Trigonal Ca2BaTe3 from first principles

This crystal was derived from Ca2PbTe3 (P-3m1) by replacing Pb by Ba.

We optimised the atoms and lattice with plane-wave r2SCAN in VASP, keeping the symmetry. We then ran the hybrid HSE06 (VASP) on the result. For comparison we relaxed it with PBEsol (GPAW).

Computing times, on virtual CPUs of a shared AMD EPYC server
Method | k-points | One run
r2SCAN (VASP) | 6×6×2 | not given
PBEsol (GPAW) | 6×6×2 | 45 s on 2 CPUs
TASK (GPAW) | 6×6×2 | 13 min on 2 CPUs
mTASK (VASP) | 6×6×2 | not given
DD-r2SCANH (VASP) | 4×4×1 | not given
HSE06 (VASP) | 4×4×1 | not given
HSE06+BSE (VASP) | 7×7×3 | not given
One run is the wall time to compute the 6-atom cell from scratch, at fixed geometry with those k-points, plus any analysis of its bands, orbitals and charges, which differs between methods. One run of DD-r2SCANH (VASP) leaves out the run for its permittivity. The time of a method with +BSE in its name includes its semilocal bands and screening, but not the run whose gap it borrows.

Spin-orbit coupling is left out of the properties listed below, though the crystal holds Te. For the thermal conductivity, force constants were fitted to randomly displaced supercells, with k-meshes of their own, for the phonons' Boltzmann equation with three-phonon, four-phonon and isotope scattering. The crystal is perfect, ordered and at its 0 K volume, and conduction and scattering by electrons are left out. With r2SCAN or PBEsol, half of about 90 measured crystals came within a fifth and nine in ten within a factor of 2, not counting the softest and most anharmonic, for which no value is given. Where no program gave Born charges under r2SCAN, PBEsol's were used, which in eleven tests changed a value by up to 4%. A random alloy can conduct several times less than an ordered one, and tens of times less if its masses differ widely. A learned potential lacks long-range dipole forces, and is typically 10 to 25% from DFT.

Method | Band gap (eV) | Formation energy (eV/atom) | Volume per atom (Å³) | Mean lattice thermal conductivity at 300 K (W/(m K))
r2SCAN | 1.82 | −1.963 | 36.17 | 3.71
HSE06 | 2.18 | n/a | n/a | n/a
PBEsol | 1.22 | −1.663 | 34.64 | 3.68

In r2SCAN the gap is indirect; the valence edge is mainly Te p; the conduction edge is mainly Ca d and Ba d. mTASK in the program VASP disagrees on the band gap, giving 3.07 eV. Excitons were added by the Bethe-Salpeter equation (HSE06+BSE, in VASP), on r2SCAN bands moved rigidly to the gap of HSE06. The equation's k-mesh and limited bands can put its refractive index 5% off, or 10% near the absorption edge. HSE06's gap is often 1 to 3 eV too narrow in a wide-gap crystal, and about 1 eV in a thin film, which puts the excitons too low by as much, and an index up to 15% too high. In HSE06+BSE, the mean refractive index at 589 nm is 2.94.

At 0 K, r2SCAN finds no imaginary vibration at the zone centre.

Trigonal, P-3m1 (No. 164), with a = 4.670 Å, c = 11.489 Å
Ca 2d (1/3, 2/3, 0.3437)
Te 1b (0, 0, 1/2), 2d (2/3, 1/3, 0.1891)
Ba 1a (0, 0, 0)